Relaxed structures: SrVO3

Biaxial strain was applied to SrVO3 in the (110) plane. Positive strain is tensile. The atoms and the rest of the lattice relaxed, so that the only stress is the imposed one.

SrVO3 (Pm-3m), -2.4% biaxial strain in the (110) plane, spin-polarized, relaxed in PBEsol (VASP):
{"group": "Cmmm", "cell": {"a": 5.266, "b": 5.485, "c": 3.724}, "sites": [["O", "2b", 0, 0.5, 0], ["O", "4f", 0.25, 0.25, 0.5], ["Sr", "2a", 0, 0, 0], ["V", "2c", 0, 0.5, 0.5]]}

SrVO3 (Pm-3m), -1.2% biaxial strain in the (110) plane, spin-polarized, relaxed in PBEsol (VASP):
{"group": "Cmmm", "cell": {"a": 5.331, "b": 5.439, "c": 3.769}, "sites": [["O", "2b", 0, 0.5, 0], ["O", "4f", 0.25, 0.25, 0.5], ["Sr", "2a", 0, 0, 0], ["V", "2c", 0, 0.5, 0.5]]}

SrVO3 (Pm-3m), +1.2% biaxial strain in the (110) plane, spin-polarized, relaxed in PBEsol (VASP):
{"group": "Cmmm", "cell": {"a": 5.354, "b": 5.46, "c": 3.861}, "sites": [["O", "2b", 0, 0.5, 0], ["O", "4f", 0.25, 0.25, 0.5], ["Sr", "2a", 0, 0, 0], ["V", "2c", 0, 0.5, 0.5]]}

SrVO3 (Pm-3m), +2.4% biaxial strain in the (110) plane, spin-polarized, relaxed in PBEsol (VASP):
{"group": "Cmmm", "cell": {"a": 5.315, "b": 5.525, "c": 3.907}, "sites": [["O", "2b", 0, 0.5, 0], ["O", "4f", 0.25, 0.25, 0.5], ["Sr", "2a", 0, 0, 0], ["V", "2c", 0, 0.5, 0.5]]}

SrVO3 (Pm-3m), +2.4% biaxial strain in the (110) plane, other dimensions held, spin-polarized, relaxed in PBEsol (VASP):
{"group": "Cmmm", "cell": {"a": 5.395, "b": 5.525, "c": 3.907}, "sites": [["O", "2b", 0, 0.5, 0], ["O", "4f", 0.25, 0.25, 0.5], ["Sr", "2a", 0, 0, 0], ["V", "2c", 0, 0.5, 0.5]]}
